Relaxed structures: LaSe2

In LaSe2, a fraction x of the La atoms was replaced by Y. Every composition used one cell of 12 atoms with 4 of these sites, and the atoms and the lattice relaxed.

LaSe2 (C2/m), relaxed in PBEsol (our DFT code):
{"group": "C2/m", "cell": {"a": 8.221, "b": 5.361, "c": 7.849, "beta": 99.25}, "sites": [["La", "4i", 0.2095, 0, 0.2356], ["Se", "4i", 0.0973, 0.5, 0.3952], ["Se", "4i", 0.1565, 0, 0.8506]]}

LaSe2 (C2/m), relaxed in MS1 (VASP):
{"group": "C2/m", "cell": {"a": 8.371, "b": 5.418, "c": 7.993, "beta": 99.23}, "sites": [["La", "4i", 0.207, 0, 0.2339], ["Se", "4i", 0.0968, 0.5, 0.3993], ["Se", "4i", 0.1569, 0, 0.8512]]}

LaSe2 (C2/m), relaxed in HISS (our DFT code):
{"group": "C2/m", "cell": {"a": 8.5, "b": 5.336, "c": 7.937, "beta": 99.27}, "sites": [["La", "4i", 0.2033, 0, 0.2325], ["Se", "4i", 0.0953, 0.5, 0.4048], ["Se", "4i", 0.1536, 0, 0.8486]]}

LaYSe4 (C2/m), relaxed in MS1 (VASP):
{"group": "C2/m", "cell": {"a": 17.522, "b": 4.689, "c": 9.462, "beta": 117.08}, "sites": [["La", "4i", 0.138, 0.5, 0.816], ["Se", "4i", 0.02, 0, 0.6371], ["Se", "4i", 0.0309, 0.5, 0.1414], ["Se", "4i", 0.1712, 0, 0.0409], ["Se", "4i", 0.1737, 0.5, 0.527], ["Y", "4i", 0.1414, 0, 0.3183]]}

LaYSe4 (C2/m), relaxed in r2SCAN (our DFT code):
{"group": "C2/m", "cell": {"a": 17.538, "b": 4.632, "c": 9.468, "beta": 116.9}, "sites": [["La", "4i", 0.1379, 0.5, 0.8164], ["Se", "4i", 0.0185, 0, 0.6359], ["Se", "4i", 0.0301, 0.5, 0.1406], ["Se", "4i", 0.1717, 0, 0.0434], ["Se", "4i", 0.1738, 0.5, 0.5281], ["Y", "4i", 0.1422, 0, 0.3194]]}

LaYSe4 (C2/m), relaxed in HISS (our DFT code):
{"group": "C2/m", "cell": {"a": 17.448, "b": 4.638, "c": 9.427, "beta": 116.92}, "sites": [["La", "4i", 0.1381, 0.5, 0.8156], ["Se", "4i", 0.0188, 0, 0.6348], ["Se", "4i", 0.0296, 0.5, 0.139], ["Se", "4i", 0.171, 0, 0.0419], ["Se", "4i", 0.1738, 0.5, 0.5271], ["Y", "4i", 0.1415, 0, 0.3186]]}

LaYSe4 (C2/m), relaxed in HSE06 (our DFT code):
{"group": "C2/m", "cell": {"a": 17.431, "b": 4.658, "c": 9.426, "beta": 117.0}, "sites": [["La", "4i", 0.1381, 0.5, 0.8159], ["Se", "4i", 0.0192, 0, 0.6362], ["Se", "4i", 0.0305, 0.5, 0.1406], ["Se", "4i", 0.1707, 0, 0.0412], ["Se", "4i", 0.1733, 0.5, 0.5266], ["Y", "4i", 0.1419, 0, 0.3187]]}

LaY3Se8 (Cm), relaxed in r2SCAN (our DFT code):
{"group": "Cm", "cell": {"a": 17.357, "b": 4.542, "c": 9.44, "beta": 117.17}, "sites": [["La", "2a", 0.3907, 0, 0.5697], ["Se", "2a", 0.077, 0, 0.2135], ["Se", "2a", 0.0831, 0.5, 0.7171], ["Se", "2a", 0.2209, 0, 0.6097], ["Se", "2a", 0.2243, 0.5, 0.1067], ["Se", "2a", 0.2676, 0.5, 0.382], ["Se", "2a", 0.2748, 0, 0.8896], ["Se", "2a", 0.4233, 0, 0.2803], ["Se", "2a", 0.4272, 0.5, 0.7999], ["Y", "2a", 0.1085, 0.5, 0.4295], ["Y", "2a", 0.1117, 0, 0.934], ["Y", "2a", 0.3909, 0.5, 0.068]]}

LaY3Se8 (Cm), relaxed in HSE06 (our DFT code):
{"group": "Cm", "cell": {"a": 17.252, "b": 4.569, "c": 9.397, "beta": 117.25}, "sites": [["La", "2a", 0.3907, 0, 0.5692], ["Se", "2a", 0.0776, 0, 0.2151], ["Se", "2a", 0.084, 0.5, 0.719], ["Se", "2a", 0.2203, 0, 0.6095], ["Se", "2a", 0.2237, 0.5, 0.1066], ["Se", "2a", 0.2682, 0.5, 0.3824], ["Se", "2a", 0.2752, 0, 0.8898], ["Se", "2a", 0.4226, 0, 0.2787], ["Se", "2a", 0.4265, 0.5, 0.7979], ["Y", "2a", 0.1087, 0.5, 0.4299], ["Y", "2a", 0.1118, 0, 0.9344], ["Y", "2a", 0.3906, 0.5, 0.0675]]}

YSe2 (C2/m), relaxed in PBEsol (our DFT code):
{"group": "C2/m", "cell": {"a": 9.299, "b": 4.408, "c": 7.531, "beta": 95.61}, "sites": [["Se", "4i", 0.1173, 0.5, 0.452], ["Se", "4i", 0.1324, 0, 0.8406], ["Y", "4i", 0.1783, 0, 0.2172]]}

YSe2 (C2/m), relaxed in MS1 (VASP):
{"group": "C2/m", "cell": {"a": 9.396, "b": 4.508, "c": 7.676, "beta": 95.31}, "sites": [["Se", "4i", 0.1155, 0.5, 0.451], ["Se", "4i", 0.1348, 0, 0.8454], ["Y", "4i", 0.1784, 0, 0.2196]]}

YSe2 (C2/m), relaxed in r2SCAN (our DFT code):
{"group": "C2/m", "cell": {"a": 9.394, "b": 4.447, "c": 7.677, "beta": 95.5}, "sites": [["Se", "4i", 0.1156, 0.5, 0.4528], ["Se", "4i", 0.1335, 0, 0.8456], ["Y", "4i", 0.1786, 0, 0.2186]]}

YSe2 (C2/m), relaxed in HSE06 (our DFT code):
{"group": "C2/m", "cell": {"a": 9.352, "b": 4.47, "c": 7.631, "beta": 95.49}, "sites": [["Se", "4i", 0.1153, 0.5, 0.452], ["Se", "4i", 0.1344, 0, 0.8443], ["Y", "4i", 0.1783, 0, 0.2188]]}
